Relaxed structures: LaSO

Films of LaSO with (110) faces were cut to different thicknesses. Each has the bulk's composition, and bare surfaces. The in-plane lattice was held at the bulk's, and all atoms relaxed.

LaSO (Cmce), relaxed in LDA (CP2K):
{"group": "Cmce", "cell": {"a": 13.08, "b": 5.85, "c": 5.845}, "sites": [["La", "8d", 0.16, 0, 0.5], ["O", "8e", 0.25, 0.2456, 0.25], ["S", "8f", 0, 0.1269, 0.8728]]}

The (110) surface of LaSO (Cmce), 5.4 Å film, relaxed in LDA (CP2K):
12
Lattice="5.8456 0 0 0 7.1643 0 0 0 17.4672" pbc="T T F"
S 3.798 6.209 6.574
La 5.8 4.023 6.829
O 1.305 2.463 7.525
O 4.423 2.544 7.476
S 2.291 5.716 7.951
La 5.765 0.761 8.325
La 2.842 2.829 9.142
S 5.214 5.039 9.516
O 4.228 1.128 9.942
O 1.501 1.046 9.991
La 2.877 6.731 10.638
S 0.876 4.545 10.893

The (110) surface of LaSO (Cmce), 8.1 Å film, relaxed in r2SCAN (VASP):
18
Lattice="5.9393 0 0 0 7.2623 0 0 0 20.1837" pbc="T T F"
S 3.86 6.238 6.486
La 0.007 4.051 6.792
O 1.356 2.502 7.545
O 4.559 2.561 7.476
S 2.313 5.859 7.87
La 5.902 0.781 8.278
La 2.969 2.889 9.161
S 5.209 5.179 9.424
O 1.478 1.192 10.126
O 4.461 1.239 10.058
S 0.73 4.514 10.76
La 2.971 6.805 11.023
La 0.037 1.65 11.905
S 3.627 3.834 12.314
O 4.583 7.192 12.638
O 1.38 7.133 12.708
La 5.932 5.643 13.392
S 2.08 3.456 13.698

The (110) surface of LaSO (Cmce), 8.1 Å film, relaxed in LDA (CP2K):
18
Lattice="5.8456 0 0 0 7.1643 0 0 0 20.1837" pbc="T T F"
S 3.797 6.098 6.718
La 0.02 3.996 6.79
O 4.475 2.515 7.495
O 1.364 2.463 7.558
S 2.151 5.745 7.983
La 5.816 0.769 8.302
La 2.93 2.88 9.188
S 5.193 5.13 9.344
O 1.465 1.188 10.12
O 4.381 1.211 10.064
S 0.653 4.433 10.84
La 2.916 6.683 10.996
La 0.029 1.63 11.882
S 3.694 3.818 12.2
O 4.481 7.1 12.626
O 1.371 7.048 12.689
La 5.826 5.568 13.393
S 2.049 3.465 13.466

The (110) surface of LaSO (Cmce), 10.9 Å film, relaxed in r2SCAN (VASP):
24
Lattice="5.9393 0 0 0 7.2623 0 0 0 22.9002" pbc="T T F"
S 3.856 6.268 6.473
La 5.927 4.073 6.805
O 4.542 2.584 7.496
O 1.335 2.518 7.554
S 2.314 5.879 7.857
La 5.884 0.798 8.286
La 2.942 2.908 9.166
S 5.222 5.202 9.433
O 1.442 1.189 10.141
O 4.422 1.228 10.07
S 0.755 4.557 10.768
La 2.935 6.811 10.958
La 5.904 1.675 11.942
S 3.725 3.929 12.132
O 4.412 0.035 12.76
O 1.452 7.258 12.83
S 2.252 3.284 13.468
La 5.912 5.578 13.734
La 2.914 0.426 14.614
S 5.283 2.608 15.043
O 4.305 5.968 15.346
O 1.573 5.903 15.404
La 2.957 4.413 16.095
S 0.886 2.218 16.427

The (110) surface of LaSO (Cmce), 10.9 Å film, relaxed in LDA (CP2K):
24
Lattice="5.8456 0 0 0 7.1643 0 0 0 22.9002" pbc="T T F"
S 3.794 6.14 6.697
La 5.841 4.011 6.836
O 4.457 2.526 7.525
O 1.337 2.461 7.577
S 2.183 5.759 7.998
La 5.794 0.773 8.331
La 2.896 2.884 9.21
S 5.181 5.118 9.43
O 4.356 1.211 10.098
O 1.428 1.188 10.156
S 0.761 4.471 10.829
La 2.891 6.699 10.957
La 5.814 1.673 11.943
S 3.684 3.9 12.071
O 4.351 0.019 12.745
O 1.433 7.161 12.802
S 2.258 3.254 13.47
La 5.818 5.487 13.691
La 2.872 0.434 14.569
S 5.106 2.612 14.902
O 4.26 5.91 15.323
O 1.534 5.845 15.375
La 2.918 4.361 16.065
S 0.871 2.232 16.203
